Relaxed structures: GeSiO4

In GeSiO4, one Si atom in 4 was replaced by Fe or Ag. All runs used one cell of 24 atoms, in which the atoms and the lattice relaxed.

Fe substituting for Si in GeSiO4 (C2221), 1 in 4, spin-polarized, relaxed in PBEsol (VASP):
{"group": "C2", "cell": {"a": 15.701, "b": 7.284, "c": 6.873, "beta": 114.82}, "sites": [["Fe", "2b", 0, 0.9328, 0.5], ["Ge", "4c", 0.1216, 0.6086, 0.442], ["Ge", "4c", 0.1326, 0.1376, 0.9564], ["O", "4c", 0.0197, 0.5708, 0.2087], ["O", "4c", 0.0368, 0.0924, 0.7142], ["O", "4c", 0.0959, 0.3204, 0.0672], ["O", "4c", 0.0981, 0.7851, 0.5877], ["O", "4c", 0.1543, 0.4141, 0.6041], ["O", "4c", 0.159, 0.9548, 0.1367], ["O", "4c", 0.2189, 0.6719, 0.3971], ["O", "4c", 0.2358, 0.1947, 0.9326], ["Si", "2a", 0, 0.4404, 0], ["Si", "4c", 0.2465, 0.8131, 0.2492]]}

Ag substituting for Si in GeSiO4 (C2221), 1 in 4, spin-polarized, relaxed in PBEsol (VASP):
{"group": "C2", "cell": {"a": 16.37, "b": 7.776, "c": 6.225, "beta": 112.09}, "sites": [["Ag", "2b", 0, 0.3357, 0.5], ["Ge", "4c", 0.1249, 0.6426, 0.7844], ["Ge", "4c", 0.1381, 0.1064, 0.3617], ["O", "4c", 0.0331, 0.7109, 0.8382], ["O", "4c", 0.0832, 0.9517, 0.157], ["O", "4c", 0.0863, 0.1501, 0.5582], ["O", "4c", 0.0911, 0.507, 0.5397], ["O", "4c", 0.1488, 0.2866, 0.2052], ["O", "4c", 0.176, 0.8196, 0.7205], ["O", "4c", 0.2049, 0.5407, 0.018], ["O", "4c", 0.2451, 0.0328, 0.5222], ["Si", "2a", 0, 0.8354, 0], ["Si", "4c", 0.2315, 0.416, 0.2422]]}
